Relaxed structures: Ga2O3

In Ga2O3, every Ga atom was replaced by Al or In. Each began in the structure of Ga2O3, and the atoms and the lattice relaxed within its symmetry.

Ga2O3 (P63/mmc), relaxed in r2SCAN (our DFT code):
{"group": "P6_3/mmc", "cell": {"a": 3.144, "c": 11.899}, "sites": [["Ga", "2a", 0, 0, 0], ["Ga", "2c", "1/3", "2/3", 0.25], ["O", "2b", 0, 0, 0.25], ["O", "4f", "1/3", "2/3", 0.0808]]}

Ga2O3 (P63/mmc), relaxed in SCAN+rVV10 (VASP):
{"group": "P6_3/mmc", "cell": {"a": 3.144, "c": 11.856}, "sites": [["Ga", "2a", 0, 0, 0], ["Ga", "2c", "1/3", "2/3", 0.25], ["O", "2b", 0, 0, 0.25], ["O", "4f", "1/3", "2/3", 0.0807]]}

Ga2O3 (P63/mmc), relaxed in r2SCAN+SOC (our DFT code):
{"group": "P6_3/mmc", "cell": {"a": 3.144, "c": 11.899}, "sites": [["Ga", "2a", 0, 0, 0], ["Ga", "2c", "1/3", "2/3", 0.25], ["O", "2b", 0, 0, 0.25], ["O", "4f", "1/3", "2/3", 0.0808]]}

Al2O3 (P63/mmc), relaxed in r2SCAN (our DFT code):
{"group": "P6_3/mmc", "cell": {"a": 3.007, "c": 11.526}, "sites": [["Al", "2a", 0, 0, 0], ["Al", "2c", "1/3", "2/3", 0.25], ["O", "2b", 0, 0, 0.25], ["O", "4f", "1/3", "2/3", 0.0817]]}

Al2O3 (P63/mmc), relaxed in SCAN+rVV10 (VASP):
{"group": "P6_3/mmc", "cell": {"a": 3.0, "c": 11.484}, "sites": [["Al", "2a", 0, 0, 0], ["Al", "2c", "1/3", "2/3", 0.25], ["O", "2b", 0, 0, 0.25], ["O", "4f", "1/3", "2/3", 0.0818]]}

Al2O3 (P63/mmc), relaxed in r2SCAN+SOC (our DFT code):
{"group": "P6_3/mmc", "cell": {"a": 3.007, "c": 11.526}, "sites": [["Al", "2a", 0, 0, 0], ["Al", "2c", "1/3", "2/3", 0.25], ["O", "2b", 0, 0, 0.25], ["O", "4f", "1/3", "2/3", 0.0817]]}

In2O3 (P63/mmc), relaxed in r2SCAN (our DFT code):
{"group": "P6_3/mmc", "cell": {"a": 3.517, "c": 12.526}, "sites": [["In", "2a", 0, 0, 0], ["In", "2c", "1/3", "2/3", 0.25], ["O", "2b", 0, 0, 0.25], ["O", "4f", "1/3", "2/3", 0.0777]]}

In2O3 (P63/mmc), relaxed in r2SCAN+SOC (our DFT code):
{"group": "P6_3/mmc", "cell": {"a": 3.516, "c": 12.525}, "sites": [["In", "2a", 0, 0, 0], ["In", "2c", "1/3", "2/3", 0.25], ["O", "2b", 0, 0, 0.25], ["O", "4f", "1/3", "2/3", 0.0777]]}

Al2O3 (P63/mmc), held on the lattice of Ga2O3, relaxed in r2SCAN (our DFT code):
{"group": "P6_3/mmc", "cell": {"a": 3.144, "c": 11.899}, "sites": [["Al", "2a", 0, 0, 0], ["Al", "2c", "1/3", "2/3", 0.25], ["O", "2b", 0, 0, 0.25], ["O", "4f", "1/3", "2/3", 0.0808]]}

Al2O3 (P63/mmc), held on the lattice of Ga2O3, relaxed in PBEsol (VASP):
{"group": "P6_3/mmc", "cell": {"a": 3.157, "c": 11.906}, "sites": [["Al", "2a", 0, 0, 0], ["Al", "2c", "1/3", "2/3", 0.25], ["O", "2b", 0, 0, 0.25], ["O", "4f", "1/3", "2/3", 0.0808]]}

Al2O3 (P63/mmc), held on the lattice of Ga2O3, relaxed in r2SCAN+SOC (our DFT code):
{"group": "P6_3/mmc", "cell": {"a": 3.144, "c": 11.899}, "sites": [["Al", "2a", 0, 0, 0], ["Al", "2c", "1/3", "2/3", 0.25], ["O", "2b", 0, 0, 0.25], ["O", "4f", "1/3", "2/3", 0.0808]]}
